Relaxed structures from a DFT study of Sn on Mo's site in MoS2 (P63/mmc)

They can include metastable forms and reference structures, such as a clean host or a free molecule. Learned potentials proposed many of the starting structures, and made any amorphous part.

A periodic cell (Mo17S36Sn, net moment 2 μB), relaxed in HSE06:
54
Lattice="9.5196 0 0 4.7598 8.2442 0 0 0 12.4361" pbc="T T T"
S 1.706 0.834 1.542
S 4.771 0.896 1.527
S 9.509 3.817 1.54
S 7.953 6.43 1.523
S 11.094 6.438 1.528
S 7.837 0.86 1.552
S 3.152 3.654 1.594
S 6.348 3.666 1.585
S 4.761 6.408 1.582
Mo 3.273 1.786 3.106
Mo 6.257 1.815 3.105
Sn 9.543 1.853 3.105
Mo 4.753 4.575 3.105
Mo 7.89 4.685 3.105
Mo 11.117 4.694 3.105
Mo 6.406 7.239 3.105
Mo 9.521 7.332 3.105
Mo 12.641 7.257 3.105
S 3.152 3.654 4.617
S 6.348 3.666 4.625
S 4.761 6.408 4.629
S 1.706 0.834 4.669
S 4.772 0.895 4.684
S 7.838 0.859 4.659
S 9.509 3.816 4.67
S 7.953 6.428 4.688
S 11.094 6.437 4.682
S 3.174 1.832 7.79
S 6.347 1.833 7.79
S 9.52 1.833 7.79
S 4.759 4.58 7.79
S 7.932 4.58 7.791
S 11.107 4.58 7.79
S 6.345 7.328 7.791
S 9.521 7.33 7.792
S 12.694 7.329 7.79
Mo 1.591 0.92 9.324
Mo 4.764 0.921 9.324
Mo 7.938 0.92 9.324
Mo 3.177 3.667 9.324
Mo 6.35 3.668 9.324
Mo 9.524 3.668 9.324
Mo 4.763 6.415 9.324
Mo 7.937 6.416 9.324
Mo 11.111 6.416 9.323
S 3.173 1.832 10.858
S 6.347 1.832 10.858
S 9.52 1.833 10.858
S 4.759 4.58 10.858
S 7.932 4.58 10.856
S 11.107 4.581 10.857
S 6.346 7.328 10.857
S 9.521 7.328 10.856
S 12.694 7.329 10.857

A periodic cell (Mo17S36Sn, charge -1, net moment 1 μB), relaxed in HSE06:
54
Lattice="9.5196 0 0 4.7598 8.2442 0 0 0 12.4361" pbc="T T T"
S 1.683 0.828 1.542
S 4.748 0.907 1.542
S 9.491 3.795 1.54
S 7.956 6.426 1.532
S 11.084 6.413 1.543
S 7.829 0.856 1.564
S 3.173 3.669 1.584
S 6.344 3.666 1.584
S 4.756 6.421 1.588
Mo 3.24 1.83 3.107
Mo 6.249 1.823 3.107
Sn 9.559 1.863 3.11
Mo 4.757 4.583 3.106
Mo 11.132 4.643 3.107
Mo 7.89 4.675 3.106
Mo 6.416 7.247 3.107
Mo 9.509 7.325 3.106
Mo 12.624 7.255 3.107
S 3.173 3.669 4.629
S 6.344 3.666 4.628
S 4.757 6.42 4.625
S 1.685 0.826 4.673
S 4.748 0.906 4.671
S 7.828 0.854 4.652
S 9.491 3.796 4.675
S 7.956 6.425 4.681
S 11.084 6.412 4.67
S 3.174 1.833 7.789
S 6.347 1.832 7.788
S 9.52 1.833 7.788
S 4.759 4.581 7.788
S 7.933 4.581 7.789
S 11.107 4.58 7.788
S 6.346 7.328 7.79
S 9.52 7.331 7.79
S 12.693 7.33 7.788
Mo 1.591 0.92 9.323
Mo 4.764 0.921 9.324
Mo 7.937 0.92 9.323
Mo 3.177 3.668 9.323
Mo 6.35 3.668 9.323
Mo 9.523 3.669 9.323
Mo 4.763 6.416 9.323
Mo 7.936 6.416 9.323
Mo 11.111 6.416 9.323
S 3.173 1.833 10.858
S 6.348 1.832 10.859
S 9.52 1.833 10.858
S 4.76 4.58 10.858
S 7.932 4.58 10.857
S 11.107 4.581 10.858
S 6.346 7.329 10.858
S 9.521 7.329 10.857
S 12.693 7.329 10.858

A periodic cell (Mo17S36Sn, charge -2), relaxed in HSE06:
54
Lattice="9.5196 0 0 4.7598 8.2442 0 0 0 12.4361" pbc="T T T"
S 1.679 0.843 1.533
S 4.767 0.903 1.521
S 7.847 0.863 1.542
S 9.506 3.786 1.53
S 7.947 6.423 1.547
S 11.099 6.427 1.526
S 3.162 3.658 1.577
S 6.341 3.672 1.573
S 4.764 6.399 1.575
Mo 3.255 1.807 3.096
Mo 6.256 1.827 3.095
Sn 9.538 1.846 3.096
Mo 4.749 4.57 3.095
Mo 7.898 4.646 3.094
Mo 11.125 4.659 3.095
Mo 12.649 7.25 3.096
Mo 6.384 7.26 3.096
Mo 9.524 7.332 3.095
S 7.848 0.862 4.649
S 3.162 3.658 4.613
S 6.342 3.672 4.615
S 4.764 6.397 4.618
S 7.948 6.421 4.644
S 1.681 0.841 4.66
S 4.768 0.902 4.67
S 9.506 3.783 4.659
S 11.099 6.426 4.664
S 3.174 1.831 7.775
S 6.348 1.831 7.775
S 9.52 1.833 7.775
S 4.76 4.58 7.774
S 7.933 4.579 7.776
S 11.107 4.58 7.775
S 6.346 7.327 7.776
S 9.521 7.329 7.776
S 12.694 7.33 7.774
Mo 1.591 0.919 9.311
Mo 4.765 0.919 9.312
Mo 7.938 0.919 9.312
Mo 3.177 3.667 9.312
Mo 6.35 3.666 9.312
Mo 9.524 3.668 9.312
Mo 4.763 6.415 9.312
Mo 7.936 6.415 9.312
Mo 11.111 6.416 9.311
S 3.173 1.831 10.848
S 6.349 1.831 10.849
S 9.521 1.832 10.848
S 4.76 4.579 10.849
S 7.932 4.579 10.847
S 11.107 4.58 10.848
S 6.346 7.328 10.847
S 9.521 7.328 10.847
S 12.694 7.329 10.848

A periodic cell (Mo17S36Sn), relaxed in HSE06:
54
Lattice="9.5196 0 0 4.7598 8.2442 0 0 0 12.4361" pbc="T T T"
S 1.698 0.811 1.544
S 4.745 0.911 1.548
S 9.49 3.815 1.546
S 7.97 6.431 1.516
S 11.085 6.408 1.54
S 7.817 0.842 1.552
S 3.191 3.678 1.577
S 6.358 3.661 1.578
S 4.761 6.434 1.58
Mo 3.237 1.844 3.104
Mo 6.251 1.823 3.105
Sn 9.556 1.856 3.105
Mo 4.777 4.597 3.105
Mo 11.145 4.64 3.105
Mo 7.897 4.697 3.105
Mo 6.437 7.234 3.104
Mo 12.623 7.245 3.104
Mo 9.515 7.325 3.105
S 3.191 3.677 4.633
S 6.359 3.66 4.631
S 4.762 6.434 4.629
S 1.698 0.81 4.665
S 7.817 0.842 4.657
S 4.745 0.91 4.661
S 9.49 3.815 4.665
S 7.97 6.431 4.693
S 11.085 6.407 4.67
S 3.173 1.833 7.791
S 6.346 1.832 7.79
S 9.52 1.832 7.79
S 4.76 4.58 7.79
S 7.932 4.58 7.791
S 11.107 4.58 7.79
S 6.346 7.328 7.792
S 9.521 7.331 7.792
S 12.693 7.328 7.79
Mo 1.591 0.92 9.325
Mo 4.764 0.921 9.325
Mo 7.937 0.92 9.324
Mo 3.177 3.668 9.325
Mo 6.35 3.668 9.325
Mo 9.523 3.668 9.324
Mo 4.763 6.416 9.324
Mo 7.937 6.416 9.324
Mo 11.111 6.416 9.324
S 3.173 1.833 10.859
S 6.346 1.832 10.859
S 9.519 1.832 10.858
S 4.76 4.58 10.858
S 7.932 4.58 10.856
S 11.107 4.58 10.857
S 6.346 7.328 10.857
S 9.522 7.329 10.857
S 12.693 7.328 10.858

A periodic cell (Mo17S36Sn, charge +1, net moment 1 μB), relaxed in DD-RSH-CAM:
54
Lattice="9.5196 0 0 4.7598 8.2442 0 0 0 12.4361" pbc="T T T"
S 1.703 0.811 1.531
S 4.758 0.903 1.542
S 7.835 0.856 1.542
S 9.484 3.824 1.53
S 7.954 6.429 1.509
S 11.087 6.423 1.543
S 3.157 3.657 1.586
S 6.342 3.662 1.576
S 4.752 6.416 1.579
Mo 3.249 1.799 3.109
Mo 6.261 1.818 3.105
Sn 9.553 1.858 3.113
Mo 4.752 4.578 3.106
Mo 7.883 4.691 3.107
Mo 11.108 4.665 3.106
Mo 6.42 7.23 3.104
Mo 9.508 7.327 3.106
Mo 12.631 7.266 3.105
S 3.156 3.659 4.627
S 6.343 3.662 4.635
S 4.752 6.415 4.632
S 1.704 0.808 4.684
S 4.76 0.903 4.671
S 7.831 0.853 4.673
S 9.484 3.828 4.686
S 7.954 6.428 4.702
S 11.087 6.424 4.668
S 3.175 1.831 7.793
S 6.345 1.832 7.792
S 9.52 1.832 7.791
S 4.758 4.58 7.791
S 7.932 4.581 7.792
S 11.107 4.581 7.791
S 6.346 7.328 7.794
S 9.521 7.331 7.792
S 12.693 7.328 7.791
Mo 1.591 0.92 9.324
Mo 4.765 0.921 9.325
Mo 7.938 0.921 9.323
Mo 3.177 3.668 9.324
Mo 6.35 3.669 9.323
Mo 9.524 3.669 9.322
Mo 4.763 6.416 9.324
Mo 7.938 6.417 9.324
Mo 11.111 6.417 9.323
S 3.173 1.833 10.857
S 6.347 1.833 10.856
S 9.52 1.833 10.856
S 4.759 4.58 10.856
S 7.932 4.58 10.853
S 11.106 4.582 10.855
S 6.346 7.328 10.855
S 9.522 7.328 10.855
S 12.692 7.329 10.856

A periodic cell (Mo17S36Sn, net moment 2 μB), relaxed in DD-RSH-CAM:
54
Lattice="9.5196 0 0 4.7598 8.2442 0 0 0 12.4361" pbc="T T T"
S 1.709 0.832 1.537
S 4.771 0.896 1.528
S 7.835 0.859 1.548
S 9.508 3.821 1.535
S 7.953 6.43 1.523
S 11.094 6.439 1.529
S 3.152 3.653 1.594
S 6.348 3.667 1.584
S 4.761 6.408 1.582
Mo 3.272 1.785 3.106
Mo 6.258 1.815 3.105
Sn 9.544 1.854 3.105
Mo 4.753 4.575 3.105
Mo 7.891 4.684 3.105
Mo 11.115 4.693 3.105
Mo 6.405 7.24 3.105
Mo 9.521 7.332 3.105
Mo 12.642 7.258 3.105
S 3.152 3.653 4.617
S 6.348 3.666 4.626
S 4.761 6.407 4.629
S 1.709 0.832 4.673
S 4.772 0.895 4.683
S 7.836 0.858 4.663
S 9.509 3.82 4.675
S 7.953 6.428 4.687
S 11.095 6.438 4.681
S 3.174 1.832 7.791
S 6.347 1.832 7.791
S 9.52 1.833 7.79
S 4.759 4.58 7.79
S 7.932 4.58 7.792
S 11.107 4.58 7.791
S 6.345 7.328 7.792
S 9.52 7.33 7.792
S 12.693 7.329 7.79
Mo 1.591 0.92 9.324
Mo 4.764 0.921 9.324
Mo 7.938 0.92 9.324
Mo 3.177 3.668 9.324
Mo 6.35 3.668 9.324
Mo 9.524 3.669 9.324
Mo 4.763 6.415 9.324
Mo 7.937 6.416 9.324
Mo 11.111 6.416 9.323
S 3.173 1.832 10.858
S 6.347 1.832 10.858
S 9.52 1.833 10.857
S 4.759 4.579 10.858
S 7.932 4.58 10.856
S 11.107 4.581 10.857
S 6.345 7.328 10.856
S 9.521 7.328 10.856
S 12.693 7.328 10.857

A periodic cell (Mo17S36Sn, charge -1, net moment 1 μB), relaxed in DD-RSH-CAM:
54
Lattice="9.5196 0 0 4.7598 8.2442 0 0 0 12.4361" pbc="T T T"
S 1.686 0.826 1.538
S 4.749 0.907 1.543
S 9.491 3.799 1.536
S 7.956 6.426 1.533
S 11.085 6.413 1.544
S 7.826 0.854 1.56
S 3.172 3.668 1.585
S 6.344 3.666 1.584
S 4.756 6.421 1.588
Mo 3.24 1.827 3.107
Mo 6.25 1.821 3.107
Sn 9.559 1.863 3.11
Mo 4.757 4.583 3.106
Mo 11.13 4.644 3.106
Mo 7.892 4.675 3.106
Mo 6.415 7.248 3.107
Mo 9.509 7.325 3.106
Mo 12.625 7.256 3.107
S 3.172 3.668 4.628
S 6.345 3.665 4.628
S 4.756 6.42 4.626
S 1.688 0.824 4.677
S 4.749 0.906 4.67
S 7.825 0.852 4.656
S 9.491 3.8 4.678
S 7.956 6.426 4.68
S 11.085 6.412 4.669
S 3.173 1.833 7.789
S 6.347 1.832 7.789
S 9.52 1.833 7.789
S 4.759 4.581 7.788
S 7.932 4.58 7.79
S 11.107 4.58 7.789
S 6.345 7.328 7.79
S 9.52 7.33 7.79
S 12.693 7.33 7.788
Mo 1.591 0.92 9.323
Mo 4.764 0.921 9.324
Mo 7.937 0.92 9.323
Mo 3.177 3.668 9.323
Mo 6.35 3.668 9.323
Mo 9.523 3.669 9.324
Mo 4.763 6.416 9.323
Mo 7.937 6.416 9.323
Mo 11.111 6.416 9.323
S 3.173 1.833 10.858
S 6.348 1.832 10.858
S 9.52 1.832 10.858
S 4.76 4.58 10.858
S 7.932 4.58 10.857
S 11.107 4.581 10.857
S 6.346 7.328 10.857
S 9.521 7.329 10.857
S 12.693 7.329 10.858

A periodic cell (Mo17S36Sn, charge -2), relaxed in DD-RSH-CAM:
54
Lattice="9.5196 0 0 4.7598 8.2442 0 0 0 12.4361" pbc="T T T"
S 1.682 0.841 1.529
S 4.768 0.903 1.52
S 7.844 0.862 1.538
S 9.506 3.79 1.526
S 7.948 6.423 1.547
S 11.099 6.428 1.526
S 3.161 3.657 1.579
S 6.342 3.672 1.574
S 4.764 6.4 1.576
Mo 3.255 1.804 3.096
Mo 6.255 1.825 3.095
Sn 9.538 1.846 3.096
Mo 4.748 4.57 3.095
Mo 7.9 4.646 3.094
Mo 11.122 4.66 3.095
Mo 6.385 7.262 3.097
Mo 9.524 7.332 3.095
Mo 12.647 7.251 3.096
S 3.16 3.658 4.612
S 6.343 3.672 4.614
S 4.764 6.398 4.617
S 7.949 6.422 4.643
S 1.684 0.839 4.663
S 4.769 0.902 4.67
S 7.845 0.86 4.653
S 9.506 3.787 4.663
S 11.099 6.427 4.665
S 3.174 1.831 7.775
S 6.348 1.831 7.775
S 9.52 1.833 7.775
S 4.76 4.579 7.774
S 7.933 4.579 7.776
S 11.107 4.58 7.776
S 6.345 7.327 7.776
S 9.52 7.329 7.776
S 12.694 7.329 7.774
Mo 1.591 0.919 9.311
Mo 4.765 0.919 9.312
Mo 7.938 0.919 9.312
Mo 3.177 3.667 9.312
Mo 6.35 3.666 9.312
Mo 9.524 3.668 9.312
Mo 4.763 6.415 9.312
Mo 7.937 6.415 9.312
Mo 11.111 6.416 9.311
S 3.173 1.831 10.848
S 6.349 1.831 10.849
S 9.521 1.831 10.848
S 4.76 4.579 10.849
S 7.932 4.579 10.847
S 11.107 4.58 10.847
S 6.346 7.328 10.847
S 9.521 7.327 10.847
S 12.694 7.329 10.848

A periodic cell (Mo17S36Sn), relaxed in DD-RSH-CAM:
54
Lattice="9.5196 0 0 4.7598 8.2442 0 0 0 12.4361" pbc="T T T"
S 1.701 0.808 1.54
S 7.815 0.841 1.547
S 4.746 0.912 1.549
S 9.49 3.819 1.542
S 7.97 6.431 1.519
S 11.086 6.409 1.541
S 3.19 3.677 1.577
S 6.358 3.662 1.577
S 4.761 6.433 1.579
Mo 3.236 1.843 3.104
Mo 6.254 1.824 3.105
Sn 9.555 1.856 3.105
Mo 4.776 4.596 3.105
Mo 11.143 4.64 3.105
Mo 7.898 4.695 3.105
Mo 6.434 7.236 3.104
Mo 12.626 7.246 3.104
Mo 9.516 7.326 3.105
S 3.19 3.676 4.632
S 6.358 3.661 4.632
S 4.762 6.433 4.631
S 1.701 0.807 4.669
S 7.816 0.84 4.662
S 4.747 0.911 4.66
S 9.49 3.82 4.669
S 7.969 6.431 4.69
S 11.087 6.408 4.669
S 3.173 1.833 7.792
S 6.346 1.832 7.791
S 9.52 1.832 7.791
S 4.759 4.58 7.791
S 7.932 4.58 7.792
S 11.107 4.58 7.791
S 6.346 7.328 7.793
S 9.521 7.331 7.792
S 12.692 7.328 7.791
Mo 1.591 0.92 9.325
Mo 4.764 0.921 9.325
Mo 7.937 0.92 9.324
Mo 3.177 3.668 9.324
Mo 6.35 3.668 9.324
Mo 9.524 3.668 9.324
Mo 4.763 6.416 9.324
Mo 7.937 6.416 9.324
Mo 11.111 6.416 9.324
S 3.173 1.833 10.858
S 6.346 1.832 10.858
S 9.519 1.832 10.858
S 4.76 4.58 10.858
S 7.932 4.58 10.856
S 11.107 4.58 10.857
S 6.346 7.328 10.857
S 9.522 7.329 10.857
S 12.692 7.328 10.858
